Relaxed structures: Co2PtNi2

The outermost plane of Pt on both faces of a (110) film of Co2PtNi2 was replaced by Al, Mn or Pd. The film has 20 atoms in its cell. They relaxed, at the in-plane lattice that an earlier step gave it.

A (110) film of Co2PtNi2, about 7 Å thick (on the ordered crystal's own axes), spin-polarized, relaxed in PBEsol:
20
Lattice="3.6453 0 0 -1.8227 8.6465 0 0 0 18.469" pbc="T T F"
Pt 0 0 6.38
Ni 1.823 1.902 6.603
Ni 0 6.744 6.603
Co 0 3.545 6.697
Co 1.823 5.102 6.697
Pt 1.823 0 8.272
Ni 0 1.837 8.31
Ni 1.823 6.81 8.31
Co 1.823 3.487 8.363
Co 0 5.159 8.363
Co 0 3.487 10.106
Co 1.823 5.159 10.106
Pt 0 0 10.197
Ni 1.823 1.837 10.159
Ni 0 6.81 10.159
Co 1.823 3.545 11.772
Co 0 5.102 11.772
Ni 0 1.902 11.867
Ni 1.823 6.744 11.867
Pt 1.823 0 12.089

A (110) film of Co2PtNi2, about 7 Å thick (on the ordered crystal's own axes), spin-polarized, relaxed in r2SCAN:
20
Lattice="3.6453 0 0 -1.8227 8.6465 0 0 0 18.469" pbc="T T F"
Pt 0 0 6.337
Ni 1.823 1.886 6.591
Co 0 3.513 6.614
Co 1.823 5.134 6.614
Ni 0 6.76 6.591
Pt 1.823 0 8.257
Ni 0 1.844 8.3
Ni 1.823 6.803 8.3
Co 1.823 3.499 8.351
Co 0 5.148 8.351
Co 0 3.499 10.118
Co 1.823 5.148 10.118
Pt 0 0 10.212
Ni 1.823 1.844 10.169
Ni 0 6.803 10.169
Ni 0 1.886 11.878
Co 1.823 3.513 11.855
Co 0 5.134 11.855
Ni 1.823 6.76 11.878
Pt 1.823 0 12.132

A (110) film of Co2PtNi2, about 7 Å thick (on the ordered crystal's own axes), with Al for the outermost Pt, spin-polarized, relaxed in PBEsol:
20
Lattice="3.6453 0 0 -1.8227 8.6465 0 0 0 18.7099" pbc="T T F"
Al 0 0 6.613
Ni 1.823 1.928 6.71
Ni 0 6.718 6.71
Co 0 3.565 6.827
Co 1.823 5.081 6.827
Pt 1.823 0 8.324
Ni 0 1.829 8.448
Ni 1.823 6.817 8.448
Co 1.823 3.49 8.494
Co 0 5.157 8.494
Co 0 3.49 10.216
Co 1.823 5.157 10.216
Ni 1.823 1.829 10.262
Ni 0 6.817 10.262
Pt 0 0 10.386
Co 1.823 3.565 11.883
Co 0 5.081 11.883
Ni 0 1.928 12
Ni 1.823 6.718 12
Al 1.823 0 12.097

A (110) film of Co2PtNi2, about 7 Å thick (on the ordered crystal's own axes), with Al for the outermost Pt, spin-polarized, relaxed in r2SCAN:
20
Lattice="3.6453 0 0 -1.8227 8.6465 0 0 0 18.7099" pbc="T T F"
Al 0 0 6.615
Ni 1.823 1.912 6.694
Co 0 3.518 6.743
Co 1.823 5.129 6.743
Ni 0 6.734 6.694
Pt 1.823 0 8.313
Ni 0 1.843 8.452
Co 1.823 3.495 8.465
Co 0 5.151 8.465
Ni 1.823 6.804 8.452
Co 0 3.495 10.245
Co 1.823 5.151 10.245
Ni 1.823 1.843 10.258
Ni 0 6.804 10.258
Pt 0 0 10.396
Ni 0 1.912 12.016
Co 1.823 3.518 11.967
Co 0 5.129 11.967
Ni 1.823 6.734 12.016
Al 1.823 0 12.094

A (110) film of Co2PtNi2, about 7 Å thick (on the ordered crystal's own axes), with Mn for the outermost Pt, spin-polarized, relaxed in PBEsol:
20
Lattice="3.6453 0 0 -1.8227 8.6465 0 0 0 18.7099" pbc="T T F"
Mn 0 0 6.523
Ni 1.823 1.961 6.741
Ni 0 6.686 6.741
Co 0 3.567 6.833
Co 1.823 5.079 6.833
Pt 1.823 0 8.308
Ni 0 1.809 8.441
Ni 1.823 6.838 8.441
Co 1.823 3.489 8.514
Co 0 5.157 8.514
Co 0 3.489 10.196
Co 1.823 5.157 10.196
Ni 1.823 1.809 10.269
Ni 0 6.838 10.269
Pt 0 0 10.402
Co 1.823 3.567 11.877
Co 0 5.079 11.877
Ni 0 1.961 11.969
Ni 1.823 6.686 11.969
Mn 1.823 0 12.187

A (110) film of Co2PtNi2, about 7 Å thick (on the ordered crystal's own axes), with Mn for the outermost Pt, spin-polarized, relaxed in r2SCAN:
20
Lattice="3.6453 0 0 -1.8227 8.6465 0 0 0 18.7099" pbc="T T F"
Mn 0 0 6.449
Ni 1.823 1.962 6.728
Ni 0 6.685 6.728
Co 0 3.523 6.752
Co 1.823 5.123 6.752
Pt 1.823 0 8.289
Ni 0 1.816 8.446
Ni 1.823 6.831 8.446
Co 1.823 3.494 8.491
Co 0 5.152 8.491
Co 0 3.494 10.219
Co 1.823 5.152 10.219
Ni 1.823 1.816 10.264
Ni 0 6.831 10.264
Pt 0 0 10.421
Ni 0 1.962 11.982
Co 1.823 3.523 11.958
Co 0 5.123 11.958
Ni 1.823 6.685 11.982
Mn 1.823 0 12.261

A (110) film of Co2PtNi2, about 7 Å thick (on the ordered crystal's own axes), with Pd for the outermost Pt, spin-polarized, relaxed in PBEsol:
20
Lattice="3.6453 0 0 -1.8227 8.6465 0 0 0 18.7099" pbc="T T F"
Pd 0 0 6.449
Ni 1.823 1.931 6.746
Ni 0 6.716 6.746
Co 0 3.548 6.836
Co 1.823 5.098 6.836
Pt 1.823 0 8.37
Ni 0 1.818 8.435
Ni 1.823 6.829 8.435
Co 1.823 3.482 8.499
Co 0 5.165 8.499
Co 0 3.482 10.211
Co 1.823 5.165 10.211
Pt 0 0 10.34
Ni 1.823 1.818 10.275
Ni 0 6.829 10.275
Co 1.823 3.548 11.874
Co 0 5.098 11.874
Ni 0 1.931 11.964
Ni 1.823 6.716 11.964
Pd 1.823 0 12.261

A (110) film of Co2PtNi2, about 7 Å thick (on the ordered crystal's own axes), with Pd for the outermost Pt, spin-polarized, relaxed in r2SCAN:
20
Lattice="3.6453 0 0 -1.8227 8.6465 0 0 0 18.7099" pbc="T T F"
Pd 0 0 6.385
Ni 1.823 1.911 6.736
Ni 0 6.735 6.736
Co 0 3.516 6.761
Co 1.823 5.131 6.761
Pt 1.823 0 8.35
Ni 0 1.818 8.424
Ni 1.823 6.828 8.424
Co 1.823 3.491 8.485
Co 0 5.155 8.485
Co 0 3.491 10.225
Co 1.823 5.155 10.225
Ni 1.823 1.818 10.286
Ni 0 6.828 10.286
Pt 0 0 10.36
Co 1.823 3.516 11.948
Co 0 5.131 11.948
Ni 0 1.911 11.974
Ni 1.823 6.735 11.974
Pd 1.823 0 12.324
